Crystal record: TaNb3As2Sb2 (Cm)

This crystal was derived from TaNb3As2P2 (Cm; itself made from NbP by substitution) by replacing P by Sb.

How was it computed?
PBEsol: plane-wave DFT (Quantum ESPRESSO), gave the structure
B3LYP: hybrid DFT (VASP), at the PBEsol geometry
PET-OMAD-S: machine-learned potential, relaxed for itself

Computing times, on virtual CPUs of a shared server
Method | k-points | One run
PBEsol (Quantum ESPRESSO) | 7×7×4 | 10 min on 8 CPUs
B3LYP (VASP) | 4×4×2 | not given
PET-OMAD-S | n/a | under 1 s on 1 CPU
One run is the wall time to compute the 8-atom cell from scratch, at fixed geometry with those k-points, plus any analysis of its bands, orbitals and charges, which differs between methods.

Where are the atoms?
Monoclinic, Cm (No. 8), with a = 12.318 Å, b = 3.541 Å, c = 7.227 Å, β = 106.5°
Sb 2a (0.0815, 0, 0.538), 2a (0.8295, 0, 0.664)
As 2a (0.0818, 0, 0.045), 2a (0.8324, 0, 0.162)
Nb 2a (0.4970, 0, 0.234), 2a (0.2526, 0, 0.354), 2a (0.5076, 0, 0.774)
Ta 2a (0.2481, 0, 0.894)

Ta has 3 As at 2.58 to 2.61 and 3 Sb at 2.80 Å.

What does the calculation predict?
Band gap (eV): PBEsol gives 0.00, B3LYP gives 0.54
Formation energy (eV/atom): PBEsol gives −0.430, PET-OMAD-S gives −0.443
Volume per atom (Å³): PBEsol gives 18.89, PET-OMAD-S gives 18.96
Bulk modulus (GPa): PET-OMAD-S gives 147

It has no band gap in PBEsol.

What is known of its stability?
At 0 K, PET-OMAD-S finds no imaginary vibration in a supercell of 32 atoms.